Computed properties of K4PbCTe (R3m)

K4PbCTe was built from K4PbCSe (R3m; itself made from K4CdP2 by substitution) by replacing Se by Te.

We optimised the atoms and lattice with plane-wave PBE+D3(BJ) in VASP, keeping the symmetry. We then ran the hybrid HSE06@PBE (GPAW) on the result. For comparison we relaxed it with the machine-learned potential PET-OMat-S+D3(BJ).

Computing times, on virtual CPUs of a shared server
Method | k-points | One run
PBE+D3(BJ) (VASP) | 6×6×6 | not given
r2SCAN (VASP) | 6×6×6 | not given
HSE06@PBE (GPAW) | 3×3×3 | 7.4 min on 2 CPUs
PET-OMat-S+D3(BJ) | n/a | under 1 s on 1 CPU
One run is the wall time to compute the 7-atom cell from scratch, at fixed geometry with those k-points, plus any analysis of its bands, orbitals and charges, which differs between methods.

A machine-learned potential finds that this structure, once disturbed, distorts and gains at least 85 meV per atom. The HSE06@PBE k-mesh misses a band edge, which was reached by a step of 0.22 eV along the PBE+D3(BJ) bands. Spin-orbit coupling is left out of the properties listed below, though the crystal holds Pb and Te. The formation energy's elemental references include diamond-cubic C.

The crystal is trigonal, R3m (No. 160, hexagonal axes), with a = 5.468 Å, c = 32.596 Å. Its sites are C 3a (0, 0, 0.4081); K 3a (0, 0, 0.0860), 3a (0, 0, 0.3124), 3a (0, 0, 0.7145), 3a (0, 0, 0.8958); Te 3a (0, 0, 0.6108); Pb 3a (0, 0, 0.4723).

Property | Method and value
Band gap (eV) | PBE+D3(BJ) gives 0.90, HSE06@PBE gives 1.61
Formation energy (eV/atom) | PBE+D3(BJ) gives 0.074, PET-OMat-S+D3(BJ) gives 0.073
Volume per atom (Å³) | PBE+D3(BJ) gives 40.18, PET-OMat-S+D3(BJ) gives 40.14
Harmonic-mean electron mass (m_e) | PBE+D3(BJ) gives 1.570

In PBE+D3(BJ) the gap is nearly direct; the valence edge is mainly C p, Te p and Pb p; the conduction edge is mainly C p and Pb p.

At 0 K, PET-OMat-S+D3(BJ) finds it unstable, with imaginary vibration in a supercell of 28 atoms (down to 33i cm⁻¹). In PBE+D3(BJ) it is unstable against its elements.